Relaxed structures: Sn2Ge4Se3Te3

In Sn2Ge4Se3Te3, one Sn atom in 6 was replaced by Ga or Bi. All runs used one cell of 36 atoms, in which the atoms and the lattice relaxed.

Sn2Ge4Se3Te3 (Cm), relaxed in PBEsol:
{"group": "Cm", "cell": {"a": 7.13, "b": 12.495, "c": 7.354, "beta": 109.14}, "sites": [["Ge", "2a", 0.1513, 0, 0.4949], ["Ge", "2a", 0.1794, 0.5, 0.9878], ["Ge", "4b", 0.1713, 0.3232, 0.4929], ["Se", "2a", 0.4162, 0.5, 0.7763], ["Se", "4b", 0.4322, 0.3301, 0.2985], ["Sn", "4b", 0.1577, 0.1615, 0.0096], ["Te", "2a", 0.4399, 0, 0.2942], ["Te", "4b", 0.427, 0.157, 0.7669]]}

Ga substituting for Sn in Sn2Ge4Se3Te3 (Cm), 1 in 6, relaxed in PBEsol:
36
Lattice="-1.1598 -6.1874 -6.8808 -1.1713 6.2383 -6.9226 9.4751 0.0154 -6.9265" pbc="T T T"
Ge 7.047 0.089 -17.281
Se 4.711 0.035 -15.371
Ge 2.501 0.027 -13.895
Sn 5.862 -1.958 -13.742
Sn 5.869 2.076 -13.73
Se 3.576 -2.086 -11.762
Te 0.041 -0.052 -11.846
Te 7.194 0.036 -11.788
Se 3.57 2.135 -11.764
Se 7.173 4.157 -11.832
Se 7.137 -4.075 -11.744
Ge 8.364 2.265 -10.456
Ge 4.811 -3.979 -10.406
Ge 1.246 -2.167 -10.407
Ge 8.378 -2.14 -10.381
Ge 4.64 0.051 -10.393
Ge 1.227 2.172 -10.442
Ge 4.793 4.084 -10.399
Te 2.424 -4.252 -8.516
Te -1.113 -1.92 -8.497
Te 5.97 -1.938 -8.516
Se 2.326 0.015 -8.476
Te 5.977 1.969 -8.54
Te -1.085 2.052 -8.454
Te 2.359 4.257 -8.527
Ge 7.256 0.021 -6.981
Ge 0.138 0.061 -6.953
Sn 3.468 2.049 -6.861
Ga -0.109 4.3 -6.9
Sn -0.074 -4.195 -6.819
Sn 3.468 -1.981 -6.836
Te 4.789 0.008 -4.89
Se 1.184 2.114 -4.879
Se 1.192 -2.134 -4.847
Ge 2.236 0.035 -3.492
Se -0.037 -0.058 -1.534

Bi substituting for Sn in Sn2Ge4Se3Te3 (Cm), 1 in 6, relaxed in PBEsol:
36
Lattice="-1.1504 -6.2324 -6.9785 -1.143 6.2342 -6.981 9.5217 0.0074 -7.0369" pbc="T T T"
Ge 7.075 0 -17.569
Se 4.752 0.02 -15.558
Ge 2.589 0.033 -14.06
Sn 5.906 -2.007 -13.93
Sn 5.916 2.026 -13.932
Se 7.167 -4.099 -11.924
Se 3.605 -2.111 -11.901
Te 0.104 0.002 -11.899
Te 7.238 0.005 -11.947
Se 3.612 2.109 -11.92
Se 7.177 4.117 -11.92
Ge 8.408 -2.186 -10.563
Ge 4.849 -4.023 -10.543
Ge 1.308 -2.173 -10.501
Ge 4.698 -0.01 -10.543
Ge 1.311 2.225 -10.538
Ge 8.418 2.185 -10.546
Ge 4.826 4.023 -10.536
Te 6.013 -1.956 -8.651
Te 2.494 4.28 -8.684
Te 2.443 -4.269 -8.632
Te -1.117 -1.954 -8.596
Se 2.351 -0.008 -8.572
Te -1.105 1.925 -8.614
Te 6.004 1.965 -8.641
Ge 7.275 -0.004 -7.09
Ge 0.181 -0.022 -7.048
Sn -0.049 -4.188 -6.913
Sn 3.515 -2.015 -6.944
Sn 3.509 2.006 -6.936
Bi -0.056 4.202 -6.924
Te 4.838 0.011 -4.976
Se 1.211 -2.118 -4.92
Se 1.197 2.148 -4.913
Ge 2.304 -0.004 -3.558
Se -0.053 0.023 -1.596
